Relaxed structures: LiAsO3

In LiAsO3, every As atom was replaced by V or Nb. Each began in the structure of LiAsO3, and the atoms and the lattice relaxed within its symmetry.

LiAsO3 (R-3), relaxed in r2SCAN (GPAW):
{"group": "R-3", "cell": {"a": 4.834, "c": 14.259}, "sites": [["As", "6c", 0, 0, 0.3386], ["Li", "6c", 0, 0, 0.135], ["O", "18f", 0.0082, 0.6311, 0.9274]]}

LiAsO3 (R-3), relaxed in vdW-DF-cx (SIESTA):
{"group": "R-3", "cell": {"a": 4.911, "c": 14.207}, "sites": [["As", "6c", 0, 0, 0.3401], ["Li", "6c", 0, 0, 0.1351], ["O", "18f", 0.0103, 0.6326, 0.9248]]}

LiVO3 (R-3), relaxed in vdW-DF-cx (SIESTA):
{"group": "R-3", "cell": {"a": 4.909, "c": 14.043}, "sites": [["Li", "6c", 0, 0, 0.1447], ["O", "18f", 0.0063, 0.3736, 0.9235], ["V", "6c", 0, 0, 0.3583]]}

LiNbO3 (R-3), held on the lattice of LiAsO3, relaxed in PBEsol (VASP):
{"group": "R-3", "cell": {"a": 4.846, "c": 14.222}, "sites": [["Li", "6c", 0, 0, 0.1508], ["Nb", "6c", 0, 0, 0.3596], ["O", "18f", 0.0012, 0.6954, 0.2539]]}

LiNbO3 (R-3), held on the lattice of LiAsO3, relaxed in vdW-DF-cx (SIESTA):
{"group": "R-3", "cell": {"a": 4.911, "c": 14.209}, "sites": [["Li", "6c", 0, 0, 0.149], ["Nb", "6c", 0, 0, 0.359], ["O", "18f", 0.0045, 0.3072, 0.2537]]}
